Relaxed structures: PbSiCSn

In PbSiCSn, every Pb atom was replaced by Hf, Ta or Pt. Each began in the structure of PbSiCSn, and the atoms and the lattice relaxed within its symmetry.

PbSiCSn (Pmm2), unstable to distortion according to a learned potential, relaxed in r2SCAN (VASP):
{"group": "Pmm2", "cell": {"a": 3.314, "b": 3.519, "c": 14.847}, "sites": [["C", "1a", 0, 0, 0.0522], ["C", "1d", 0.5, 0.5, 0.2334], ["Pb", "1a", 0, 0, 0.4438], ["Pb", "1d", 0.5, 0.5, 0.7654], ["Si", "1b", 0, 0.5, 0.2974], ["Si", "1c", 0.5, 0, 0.605], ["Sn", "1b", 0, 0.5, 0.9618], ["Sn", "1c", 0.5, 0, 0.141]]}

PbSiCSn (Pmm2), unstable to distortion according to a learned potential, relaxed in PBEsol (VASP):
{"group": "Pmm2", "cell": {"a": 3.296, "b": 3.474, "c": 14.776}, "sites": [["C", "1a", 0, 0, 0.0499], ["C", "1d", 0.5, 0.5, 0.2324], ["Pb", "1a", 0, 0, 0.4457], ["Pb", "1d", 0.5, 0.5, 0.7686], ["Si", "1b", 0, 0.5, 0.2972], ["Si", "1c", 0.5, 0, 0.6073], ["Sn", "1b", 0, 0.5, 0.9593], ["Sn", "1c", 0.5, 0, 0.1395]]}

HfSiCSn (Pmm2), unstable to distortion according to a learned potential, relaxed in r2SCAN (VASP):
{"group": "Pmm2", "cell": {"a": 3.161, "b": 3.305, "c": 14.417}, "sites": [["C", "1a", 0, 0, 0.0394], ["C", "1d", 0.5, 0.5, 0.2334], ["Hf", "1a", 0, 0, 0.4612], ["Hf", "1d", 0.5, 0.5, 0.7656], ["Si", "1b", 0, 0.5, 0.305], ["Si", "1c", 0.5, 0, 0.6156], ["Sn", "1b", 0, 0.5, 0.9443], ["Sn", "1c", 0.5, 0, 0.1354]]}

HfSiCSn (Pmm2), unstable to distortion according to a learned potential, relaxed in PBEsol (VASP):
{"group": "Pmm2", "cell": {"a": 3.128, "b": 3.255, "c": 14.465}, "sites": [["C", "1a", 0, 0, 0.0386], ["C", "1d", 0.5, 0.5, 0.2334], ["Hf", "1a", 0, 0, 0.4618], ["Hf", "1d", 0.5, 0.5, 0.7663], ["Si", "1b", 0, 0.5, 0.3057], ["Si", "1c", 0.5, 0, 0.6158], ["Sn", "1b", 0, 0.5, 0.9432], ["Sn", "1c", 0.5, 0, 0.1352]]}

TaSiCSn (Pmm2), unstable to distortion according to a learned potential, relaxed in r2SCAN (VASP):
{"group": "Pmm2", "cell": {"a": 3.054, "b": 3.153, "c": 14.396}, "sites": [["C", "1a", 0, 0, 0.0364], ["C", "1d", 0.5, 0.5, 0.2362], ["Si", "1b", 0, 0.5, 0.3104], ["Si", "1c", 0.5, 0, 0.6159], ["Sn", "1b", 0, 0.5, 0.9373], ["Sn", "1c", 0.5, 0, 0.1359], ["Ta", "1a", 0, 0, 0.4609], ["Ta", "1d", 0.5, 0.5, 0.7669]]}

TaSiCSn (Pmm2), unstable to distortion according to a learned potential, relaxed in PBEsol (VASP):
{"group": "Pmm2", "cell": {"a": 3.027, "b": 3.113, "c": 14.406}, "sites": [["C", "1a", 0, 0, 0.0359], ["C", "1d", 0.5, 0.5, 0.2367], ["Si", "1b", 0, 0.5, 0.3118], ["Si", "1c", 0.5, 0, 0.6158], ["Sn", "1b", 0, 0.5, 0.9357], ["Sn", "1c", 0.5, 0, 0.1361], ["Ta", "1a", 0, 0, 0.4616], ["Ta", "1d", 0.5, 0.5, 0.7664]]}

PtSiCSn (Pmm2), unstable to distortion according to a learned potential, relaxed in PBEsol (VASP):
{"group": "Pmm2", "cell": {"a": 3.296, "b": 3.493, "c": 11.761}, "sites": [["C", "1a", 0, 0, 0.0264], ["C", "1d", 0.5, 0.5, 0.2521], ["Pt", "1a", 0, 0, 0.4713], ["Pt", "1d", 0.5, 0.5, 0.7425], ["Si", "1b", 0, 0.5, 0.337], ["Si", "1c", 0.5, 0, 0.6139], ["Sn", "1b", 0, 0.5, 0.9167], ["Sn", "1c", 0.5, 0, 0.1401]]}

TaSiCSn (Pmm2), held on the lattice of PbSiCSn, relaxed in r2SCAN (VASP):
{"group": "Pmm2", "cell": {"a": 3.314, "b": 3.519, "c": 14.846}, "sites": [["C", "1a", 0, 0, 0.0401], ["C", "1d", 0.5, 0.5, 0.2345], ["Si", "1b", 0, 0.5, 0.3066], ["Si", "1c", 0.5, 0, 0.6164], ["Sn", "1b", 0, 0.5, 0.9451], ["Sn", "1c", 0.5, 0, 0.1358], ["Ta", "1a", 0, 0, 0.4574], ["Ta", "1d", 0.5, 0.5, 0.7642]]}

TaSiCSn (Pmm2), held on the lattice of PbSiCSn, relaxed in PBEsol (VASP):
{"group": "Pmm2", "cell": {"a": 3.296, "b": 3.474, "c": 14.776}, "sites": [["C", "1a", 0, 0, 0.0392], ["C", "1d", 0.5, 0.5, 0.2349], ["Si", "1b", 0, 0.5, 0.3076], ["Si", "1c", 0.5, 0, 0.6157], ["Sn", "1b", 0, 0.5, 0.9438], ["Sn", "1c", 0.5, 0, 0.1356], ["Ta", "1a", 0, 0, 0.4585], ["Ta", "1d", 0.5, 0.5, 0.7647]]}
